Relaxed structures: Ge11Si

One point defect at a time was put into Ge11Si: Si vacancy; Ge vacancy (site 4 of 6). The perfect cell has 48 atoms. Its lattice was held, and the atoms relaxed.

A neutral Si vacancy in Ge11Si (C2), 48-atom cell, relaxed in r2SCAN:
{"group": "C2", "cell": {"a": 16.008, "b": 11.291, "c": 12.638, "beta": 108.5}, "sites": [["Ge", "4c", 0.0289, 0.5206, 0.636], ["Ge", "4c", 0.0396, 0.042, 0.6634], ["Ge", "4c", 0.0413, 0.7878, 0.1657], ["Ge", "4c", 0.0416, 0.2884, 0.1662], ["Ge", "4c", 0.0794, 0.4189, 0.8242], ["Ge", "4c", 0.0816, 0.663, 0.335], ["Ge", "4c", 0.0822, 0.9168, 0.8322], ["Ge", "4c", 0.0857, 0.171, 0.3393], ["Ge", "4c", 0.104, 0.3148, 0.4942], ["Ge", "4c", 0.1229, 0.5417, 0.9969], ["Ge", "4c", 0.1231, 0.0424, 0.0003], ["Ge", "4c", 0.1243, 0.7924, 0.5001], ["Ge", "4c", 0.1596, 0.6593, 0.6621], ["Ge", "4c", 0.1608, 0.1747, 0.6581], ["Ge", "4c", 0.167, 0.917, 0.1688], ["Ge", "4c", 0.1677, 0.4171, 0.168], ["Ge", "4c", 0.206, 0.7889, 0.8307], ["Ge", "4c", 0.2062, 0.2922, 0.8309], ["Ge", "4c", 0.2105, 0.0424, 0.3374], ["Ge", "4c", 0.2115, 0.546, 0.3367], ["Ge", "4c", 0.2453, 0.4127, 0.4983], ["Ge", "4c", 0.2497, 0.1669, 0.9996], ["Si", "2a", 0, 0.1673, 0], ["Si", "2a", 0, 0.6659, 0], ["Si", "2b", 0, 0.9165, 0.5]]}

A neutral Si vacancy in Ge11Si (C2), 48-atom cell, relaxed in PBEsol:
{"group": "C2", "cell": {"a": 16.017, "b": 11.284, "c": 12.649, "beta": 108.51}, "sites": [["Ge", "4c", 0.0294, 0.5156, 0.6311], ["Ge", "4c", 0.0398, 0.0423, 0.6631], ["Ge", "4c", 0.0411, 0.7868, 0.1665], ["Ge", "4c", 0.0412, 0.2886, 0.1668], ["Ge", "4c", 0.0794, 0.4205, 0.823], ["Ge", "4c", 0.0795, 0.6608, 0.3356], ["Ge", "4c", 0.0822, 0.9171, 0.832], ["Ge", "4c", 0.0854, 0.1728, 0.3413], ["Ge", "4c", 0.1002, 0.3188, 0.496], ["Ge", "4c", 0.1229, 0.5413, 0.9969], ["Ge", "4c", 0.1229, 0.0423, 0.0006], ["Ge", "4c", 0.1244, 0.7918, 0.4999], ["Ge", "4c", 0.159, 0.6584, 0.662], ["Ge", "4c", 0.1611, 0.1752, 0.6573], ["Ge", "4c", 0.1666, 0.9172, 0.1697], ["Ge", "4c", 0.1677, 0.4173, 0.1687], ["Ge", "4c", 0.2061, 0.7887, 0.8302], ["Ge", "4c", 0.2061, 0.2925, 0.8305], ["Ge", "4c", 0.2101, 0.0435, 0.3383], ["Ge", "4c", 0.2109, 0.5462, 0.3376], ["Ge", "4c", 0.2442, 0.4116, 0.4986], ["Ge", "4c", 0.2498, 0.1673, 0.9995], ["Si", "2a", 0, 0.1681, 0], ["Si", "2a", 0, 0.666, 0], ["Si", "2b", 0, 0.9162, 0.5]]}

A neutral Ge vacancy (site 4 of 6) in Ge11Si (C2), 48-atom cell, relaxed in r2SCAN:
47
Lattice="-2.5333 5.6453 7.5923 -2.5333 -5.6453 7.5923 12.6377 0 -0.0097" pbc="T T T"
Ge 8.188 -0.429 0.648
Ge 11.982 -0.439 1.812
Ge 1.267 0.936 2.522
Ge 7.579 -1.851 2.603
Ge 3.179 -0.483 3.203
Ge 11.35 -1.886 3.738
Ge 5.132 0.825 3.908
Ge 0.646 -3.275 4.427
Ge 0.625 2.36 4.428
Ge 6.962 -0.726 4.771
Ge 8.806 0.91 5.014
Ge 2.605 -1.919 5.128
Ge 2.538 3.763 5.08
Ge 10.723 -0.478 5.689
Ge 4.415 2.308 5.746
Ge 4.673 -3.094 5.944
Ge -0.007 -4.699 6.333
Ge -0.006 0.93 6.334
Ge 6.312 3.767 6.332
Ge 7.98 -3.044 6.727
Ge 8.24 2.356 6.935
Ge 1.926 -0.436 6.987
Si 10.024 -1.905 7.519
Si 3.8 -4.676 7.599
Si 3.817 0.91 7.632
Si 10.095 3.767 7.572
Ge 5.641 -0.671 7.887
Ge -0.693 -3.243 8.206
Ge -0.661 2.393 8.212
Ge 7.558 -4.594 8.713
Ge 7.504 0.835 8.728
Ge 1.276 -1.892 8.89
Ge 1.279 3.759 8.867
Ge 9.455 -0.499 9.409
Ge 3.173 -3.377 9.536
Ge 3.186 2.331 9.506
Ge 5.041 -1.848 10.022
Ge -1.282 0.935 10.104
Ge 6.916 -3.292 10.695
Ge 6.927 2.284 10.671
Ge 0.652 -0.426 10.795
Ge 8.821 -1.886 11.356
Ge 2.535 1.046 11.507
Ge 4.409 -0.459 11.989
Ge 6.302 0.965 12.649
Ge 8.193 -0.481 13.291
Ge -0.604 -0.428 14.572

A neutral Ge vacancy (site 4 of 6) in Ge11Si (C2), 48-atom cell, relaxed in PBEsol:
47
Lattice="-2.5358 5.6418 7.5964 -2.5358 -5.6418 7.5964 12.6485 0 -0.0101" pbc="T T T"
Ge 8.192 -0.423 0.647
Ge 11.983 -0.439 1.818
Ge 1.267 0.929 2.521
Ge 7.573 -1.831 2.62
Ge 3.189 -0.479 3.197
Ge 11.353 -1.888 3.747
Ge 5.155 0.823 3.891
Ge 0.654 -3.262 4.431
Ge 0.617 2.366 4.433
Ge 6.896 -0.792 4.835
Ge 8.763 0.874 5.024
Ge 2.636 -1.936 5.125
Ge 2.546 3.753 5.081
Ge 10.711 -0.482 5.704
Ge 4.43 2.296 5.741
Ge 4.768 -3.036 5.923
Ge -0.006 -4.699 6.339
Ge -0.008 0.916 6.338
Ge 6.319 3.769 6.334
Ge 7.9 -2.984 6.759
Ge 8.239 2.345 6.946
Ge 1.947 -0.436 6.979
Si 10.005 -1.917 7.53
Si 3.833 -4.637 7.565
Si 3.865 0.878 7.626
Si 10.098 3.76 7.578
Ge 5.709 -0.731 7.828
Ge -0.704 -3.229 8.21
Ge -0.655 2.4 8.214
Ge 7.561 -4.586 8.721
Ge 7.491 0.833 8.748
Ge 1.282 -1.894 8.887
Ge 1.302 3.753 8.86
Ge 9.454 -0.497 9.42
Ge 3.192 -3.371 9.524
Ge 3.213 2.314 9.492
Ge 5.058 -1.831 10.01
Ge -1.283 0.928 10.111
Ge 6.899 -3.308 10.718
Ge 6.914 2.287 10.691
Ge 0.661 -0.422 10.796
Ge 8.806 -1.886 11.372
Ge 2.542 1.053 11.508
Ge 4.418 -0.454 11.993
Ge 6.28 1 12.698
Ge 8.181 -0.465 13.307
Ge -0.583 -0.407 14.573
